Relaxed structures: YGaO3

In YGaO3, one Ga atom in 6 was replaced by Al, Zn or Ge. All runs used one cell of 30 atoms, in which the atoms and the lattice relaxed.

YGaO3 (P63cm), relaxed in r2SCAN+D3(BJ):
{"group": "P6_3cm", "cell": {"a": 6.032, "c": 11.608}, "sites": [["Ga", "6c", 0, 0.3343, 0.274], ["O", "2a", 0, 0, 0.2954], ["O", "4b", "1/3", "2/3", 0.2563], ["O", "6c", 0, 0.3065, 0.1122], ["O", "6c", 0, 0.3596, 0.4349], ["Y", "2a", 0, 0, 0.4994], ["Y", "4b", "1/3", "2/3", 0.0407]]}

Al substituting for Ga in YGaO3 (P63cm), 1 in 6, relaxed in r2SCAN:
30
Lattice="6.0348 0 0.0055 -3.0174 5.2263 -0.0027 0.0105 0 11.5924" pbc="T T T"
Y 0.005 0 0.006
Y 3.003 1.73 0.488
Y -0.014 3.497 0.486
O 1.841 0 1.337
O 5.104 1.608 1.321
O 2.087 3.618 1.318
O 2.98 1.675 2.986
O -0.037 3.552 2.984
Al 2.017 0 3.174
Ga 5.027 1.748 3.181
Ga 2.01 3.478 3.178
O 0.086 0 3.412
O 2.183 0 5.002
O -1.073 1.872 5.027
O 1.945 3.355 5.03
Y 0.028 0 5.776
Y 3.024 1.731 6.253
Y 0.007 3.496 6.25
O 4.197 0 7.093
O 0.935 1.609 7.088
O -2.082 3.617 7.086
O 3.024 1.739 8.77
O 0.007 3.487 8.767
Ga 4.028 0 8.976
Ga 1.016 1.75 8.973
Ga 4.033 3.476 8.975
O 0.011 0 9.222
O 1.088 1.881 10.847
O 4.105 3.346 10.849
O 3.877 0 10.851

Al substituting for Ga in YGaO3 (P63cm), 1 in 6, relaxed in PBEsol:
30
Lattice="6.0188 0 0.0057 -3.0094 5.2124 -0.0029 0.0109 0 11.569" pbc="T T T"
Y 0.005 0 0.005
Y 2.995 1.725 0.493
Y -0.015 3.487 0.49
O 1.833 0 1.327
O 5.092 1.601 1.31
O 2.082 3.611 1.307
O 2.973 1.672 2.968
O -0.036 3.541 2.965
Al 2.012 0 3.168
Ga 5.014 1.743 3.176
Ga 2.005 3.47 3.173
O 0.084 0 3.413
O 2.18 0 5
O -1.07 1.869 5.027
O 1.939 3.343 5.03
Y 0.029 0 5.763
Y 3.017 1.726 6.246
Y 0.007 3.486 6.243
O 4.19 0 7.07
O 0.931 1.602 7.065
O -2.078 3.611 7.063
O 3.017 1.735 8.738
O 0.007 3.478 8.735
Ga 4.018 0 8.96
Ga 1.014 1.745 8.956
Ga 4.023 3.467 8.959
O 0.011 0 9.213
O 3.864 0 10.839
O 1.086 1.878 10.835
O 4.096 3.334 10.837

Al substituting for Ga in YGaO3 (P63cm), 1 in 6, relaxed in r2SCAN+D3(BJ):
30
Lattice="6.0139 0 0.0054 -3.007 5.2083 -0.0027 0.0102 0 11.5784" pbc="T T T"
Y 0.005 0 0.003
Y 2.993 1.724 0.489
Y -0.014 3.484 0.487
O 1.832 0 1.337
O 5.088 1.6 1.32
O 2.081 3.609 1.317
O 2.97 1.67 2.983
O -0.037 3.538 2.98
Al 2.01 0 3.17
Ga 5.01 1.742 3.177
Ga 2.003 3.466 3.174
O 0.084 0 3.408
O 2.178 0 4.994
O -1.071 1.868 5.021
O 1.936 3.34 5.023
Y 0.027 0 5.766
Y 3.014 1.725 6.247
Y 0.007 3.483 6.244
O 4.186 0 7.085
O 0.93 1.6 7.08
O -2.077 3.608 7.078
O 3.014 1.733 8.759
O 0.007 3.475 8.756
Ga 4.014 0 8.965
Ga 1.012 1.744 8.962
Ga 4.019 3.465 8.965
O 0.011 0 9.21
O 3.86 0 10.837
O 1.085 1.877 10.833
O 4.092 3.331 10.835

Al substituting for Ga in YGaO3 (P63cm), 1 in 6, relaxed in HSE06:
30
Lattice="6.0329 0 0.0059 -3.0165 5.2249 -0.0029 0.0113 0 11.5609" pbc="T T T"
Y 0.005 0 0.012
Y 3.002 1.729 0.484
Y -0.015 3.496 0.481
O 1.846 0 1.331
O 5.099 1.613 1.314
O 2.083 3.612 1.311
O 2.979 1.675 2.981
O -0.037 3.55 2.978
Al 2.017 0 3.165
Ga 5.026 1.748 3.172
Ga 2.009 3.477 3.169
O 0.085 0 3.402
O 2.177 0 4.991
O -1.069 1.866 5.017
O 1.947 3.359 5.02
Y 0.029 0 5.765
Y 3.024 1.731 6.231
Y 0.008 3.494 6.228
O 4.189 0 7.069
O 0.939 1.614 7.064
O -2.077 3.611 7.061
O 3.024 1.739 8.749
O 0.008 3.486 8.746
Ga 1.016 1.749 8.948
Ga 4.027 0 8.952
Ga 4.033 3.476 8.951
O 0.011 0 9.195
O 3.881 0 10.826
O 1.085 1.875 10.822
O 4.102 3.35 10.825

Zn substituting for Ga in YGaO3 (P63cm), 1 in 6, spin-polarized, relaxed in r2SCAN:
30
Lattice="6.077 0 -0.0024 -3.0385 5.2658 0.0012 -0.0047 0 11.5833" pbc="T T T"
Y 6.071 0 -0.002
Y 3.047 1.764 0.474
Y 0.008 3.502 0.475
O 1.878 0 1.29
O 5.145 1.612 1.275
O 2.107 3.654 1.276
O 3.078 1.832 2.951
O 0.04 3.433 2.952
Zn 2.029 0 3.173
Ga 5.059 1.756 3.172
Ga 2.02 3.51 3.173
O 5.978 0 3.433
O 2.172 0 5.051
O -1.094 1.895 5.059
O 1.944 3.37 5.057
Y 6.063 0 5.784
Y 3.039 1.764 6.256
Y 0 3.501 6.257
O 4.196 0 7.085
O 0.933 1.612 7.09
O -2.105 3.653 7.091
O 3.039 1.761 8.761
O 0 3.505 8.762
Ga 4.041 0 8.963
Ga 1.014 1.758 8.966
Ga -2.024 3.507 8.968
O 6.068 0 9.21
O 3.886 0 10.829
O 1.093 1.882 10.834
O -1.945 3.384 10.835

Zn substituting for Ga in YGaO3 (P63cm), 1 in 6, spin-polarized, relaxed in PBEsol:
30
Lattice="6.0594 0 -0.0026 -3.0297 5.2509 0.0013 -0.005 0 11.56" pbc="T T T"
Y 6.055 0 -0.002
Y 3.037 1.757 0.48
Y 0.007 3.493 0.481
O 1.869 0 1.279
O 5.132 1.605 1.263
O 2.102 3.645 1.264
O 3.068 1.824 2.931
O 0.038 3.427 2.932
Zn 2.021 0 3.168
Ga 5.044 1.752 3.167
Ga 2.015 3.499 3.168
O 5.966 0 3.435
O 2.167 0 5.051
O -1.092 1.891 5.058
O 1.938 3.36 5.057
Y 6.048 0 5.77
Y 3.029 1.757 6.246
Y -0.001 3.494 6.247
O 4.187 0 7.063
O 0.929 1.607 7.067
O -2.101 3.644 7.068
O 3.03 1.755 8.73
O 0 3.496 8.731
Ga 4.029 0 8.946
Ga 1.011 1.753 8.95
Ga -2.019 3.497 8.951
O 6.051 0 9.201
O 3.873 0 10.818
O 1.09 1.879 10.822
O -1.939 3.371 10.823

Zn substituting for Ga in YGaO3 (P63cm), 1 in 6, spin-polarized, relaxed in r2SCAN+D3(BJ):
30
Lattice="6.0558 0 -0.0023 -3.0279 5.2474 0.0011 -0.0044 0 11.5687" pbc="T T T"
Y 3.036 1.758 0.475
Y 0.008 3.49 0.476
O 1.867 0 1.289
O 5.129 1.604 1.274
O 2.101 3.644 1.275
O 3.066 1.823 2.948
O 0.038 3.424 2.949
Zn 2.021 0 3.169
Ga 5.042 1.75 3.168
Ga 2.014 3.497 3.169
O 5.961 0 3.428
O 2.168 0 5.044
O -1.092 1.891 5.051
O 1.936 3.356 5.05
Y 6.043 0 5.774
Y 3.028 1.758 6.25
Y 0 3.489 6.251
O 4.185 0 7.077
O 0.929 1.604 7.081
O -2.099 3.643 7.082
O 3.028 1.754 8.75
O 0.001 3.493 8.751
Ga 4.027 0 8.952
Ga 1.011 1.752 8.955
Ga -2.017 3.495 8.956
O 6.047 0 9.198
O 3.87 0 10.816
O 1.09 1.877 10.82
O -1.937 3.37 10.821
Y 6.045 0 11.563

Zn substituting for Ga in YGaO3 (P63cm), 1 in 6, spin-polarized, relaxed in HSE06:
30
Lattice="6.076 0 -0.0029 -3.038 5.2642 0.0015 -0.0057 0 11.5565" pbc="T T T"
Y 6.066 0 -0.002
Y 3.049 1.766 0.467
Y 0.011 3.498 0.468
O 1.885 0 1.278
O -0.934 1.616 1.271
O 2.104 3.648 1.27
O 3.074 1.826 2.945
O 0.036 3.439 2.946
Zn 2.029 0 3.165
Ga 5.058 1.754 3.164
Ga 2.02 3.51 3.165
O 5.982 0 3.425
O 2.165 0 5.047
O -1.093 1.892 5.049
O 1.945 3.373 5.048
Y 6.059 0 5.776
Y 3.038 1.767 6.243
Y 0 3.498 6.244
O 4.188 0 7.063
O 0.936 1.616 7.069
O -2.102 3.648 7.07
O 3.038 1.761 8.743
O 0 3.503 8.745
Ga 4.039 0 8.941
Ga 1.014 1.757 8.946
Ga -2.024 3.507 8.947
O 6.066 0 9.188
O 3.89 0 10.808
O 1.09 1.876 10.813
O -1.948 3.388 10.815

Ge substituting for Ga in YGaO3 (P63cm), 1 in 6, relaxed in r2SCAN:
30
Lattice="6.076 0 0.0046 -3.038 5.2593 -0.0023 0.0089 0 11.6469" pbc="T T T"
Y 3.039 1.758 0.447
Y 0.001 3.501 0.445
O 1.866 0 1.298
O -0.938 1.628 1.296
O 2.1 3.631 1.298
O 3.004 1.69 3.002
O -0.034 3.569 3
Ge 2.033 0 3.19
Ga 5.06 1.759 3.197
Ga 2.022 3.5 3.195
O 0.074 0 3.427
O 2.191 0 5.068
O -1.083 1.882 5.078
O 1.955 3.378 5.08
Y 6.078 0 5.842
Y 3.05 1.761 6.31
Y 0.012 3.498 6.308
O 4.212 0 7.128
O 0.944 1.612 7.126
O -2.094 3.647 7.124
O 3.046 1.756 8.815
O 0.008 3.504 8.813
Ga 4.053 0 9.015
Ga 1.022 1.755 9.014
Ga -2.016 3.505 9.012
O 6.08 0 9.267
O 3.902 0 10.894
O 1.097 1.882 10.892
O -1.941 3.378 10.89
Y 6.075 0 11.645

Ge substituting for Ga in YGaO3 (P63cm), 1 in 6, relaxed in PBEsol:
30
Lattice="6.0588 0 0.0046 -3.0294 5.2447 -0.0023 0.0089 0 11.6256" pbc="T T T"
Y 0.002 3.491 0.45
Y 3.031 1.754 0.452
O 1.857 0 1.288
O -0.934 1.62 1.286
O 2.096 3.624 1.288
O 2.999 1.691 2.982
O -0.03 3.554 2.98
Ge 2.027 0 3.186
Ga 5.046 1.754 3.193
Ga 2.017 3.491 3.191
O 0.068 0 3.432
O 2.188 0 5.067
O -1.081 1.879 5.078
O 1.948 3.365 5.08
Y 6.059 0 5.83
Y 3.041 1.757 6.305
Y 0.012 3.488 6.303
O 4.202 0 7.105
O 0.94 1.605 7.104
O -2.089 3.64 7.101
O 3.038 1.751 8.785
O 0.008 3.494 8.783
Ga 4.041 0 9
Ga 1.02 1.749 8.999
Ga -2.01 3.495 8.997
O 6.062 0 9.261
O 3.888 0 10.885
O 1.095 1.878 10.883
O -1.934 3.366 10.881
Y 6.057 0 11.622

Ge substituting for Ga in YGaO3 (P63cm), 1 in 6, relaxed in r2SCAN+D3(BJ):
30
Lattice="6.0555 0 0.0044 -3.0277 5.2413 -0.0022 0.0084 0 11.6308" pbc="T T T"
Y 3.03 1.752 0.448
Y 0.002 3.489 0.446
O 1.857 0 1.298
O -0.933 1.619 1.295
O 2.094 3.622 1.297
O 2.995 1.686 2.997
O -0.033 3.555 2.995
Ge 2.026 0 3.186
Ga 5.043 1.753 3.193
Ga 2.015 3.489 3.191
O 0.071 0 3.423
O 2.186 0 5.059
O -1.081 1.878 5.071
O 1.947 3.363 5.073
Y 6.056 0 5.831
Y 3.039 1.755 6.303
Y 0.011 3.486 6.301
O 4.2 0 7.119
O 0.939 1.604 7.117
O -2.089 3.638 7.115
O 3.036 1.75 8.803
O 0.008 3.492 8.8
Ga 4.039 0 9.003
Ga 1.019 1.749 9.002
Ga -2.009 3.493 9
O 6.059 0 9.254
O 3.886 0 10.878
O 1.094 1.878 10.877
O -1.933 3.364 10.874
Y 6.054 0 11.626
